Relaxed structures: GaAl4P4As

In GaAl4P4As, one P atom in 12 (site 2 of 4) was replaced by Si or S. All runs used one cell of 30 atoms, in which the atoms and the lattice relaxed.

Si substituting for P (site 2 of 4) in GaAl4P4As (Cm), 1 in 12, relaxed in PBE (VASP):
30
Lattice="6.5353 -5.8911 0.0111 6.5353 5.8911 0.0111 -4.7386 0 8.3955" pbc="T T T"
Al 6.547 -1.976 0.02
Al 0.011 0.013 0.008
P 2.37 0.003 0.445
P 8.905 -1.967 0.456
P 8.923 1.964 0.476
Al 2.969 -1.951 1.692
Al 9.504 -0.013 1.703
Al 3.008 1.964 1.673
P 5.323 -1.954 2.073
P 11.858 -0.01 2.084
P 5.376 1.964 2.061
Al 5.945 -3.927 3.283
Al 5.971 -0.002 3.295
Al 5.971 3.929 3.295
P 1.773 -1.977 3.77
P 8.308 0.013 3.781
Si 1.771 1.964 3.774
Al 2.299 -3.927 5.042
Al 2.319 -0.027 5.056
Al 2.319 3.954 5.056
As 4.736 -3.927 5.465
As 4.761 -0.011 5.458
As 4.761 3.939 5.458
Ga 5.41 -1.968 6.81
Ga -1.125 0.004 6.799
Ga 5.382 1.964 6.804
P 1.209 -3.927 7.165
P 1.229 -0.009 7.189
P 1.229 3.937 7.189
Al 1.842 1.964 8.395

S substituting for P (site 2 of 4) in GaAl4P4As (Cm), 1 in 12, relaxed in PBE (VASP):
30
Lattice="6.503 -5.9004 -0.0134 6.503 5.9004 -0.0134 -4.7467 0 8.3221" pbc="T T T"
P 8.859 1.967 0.448
P 8.858 -1.959 0.461
P 2.355 -0.007 0.475
Al 2.994 1.967 1.613
Al 2.973 -1.981 1.673
Al 9.476 0.014 1.66
P 5.34 -1.966 2.025
P 5.319 1.967 2.05
P 5.34 5.9 2.025
Al 5.867 -3.934 3.23
Al 5.929 -0.005 3.24
Al 5.929 3.938 3.24
P 1.753 -1.967 3.717
P 8.256 0.001 3.704
S 1.749 1.967 3.725
Al 2.284 -3.934 4.967
Al 2.293 -0.06 4.999
Al 2.293 3.993 4.999
As 4.714 -3.934 5.389
As 4.707 0.013 5.381
As 4.707 3.921 5.381
Ga 5.315 -1.965 6.721
Ga -1.188 -0.001 6.735
Ga 5.333 1.967 6.729
P 1.19 -3.934 7.074
P 1.174 0.012 7.076
P 1.174 3.922 7.076
Al 1.781 -1.965 8.278
Al -4.722 -0.002 8.292
Al 1.773 1.967 8.306
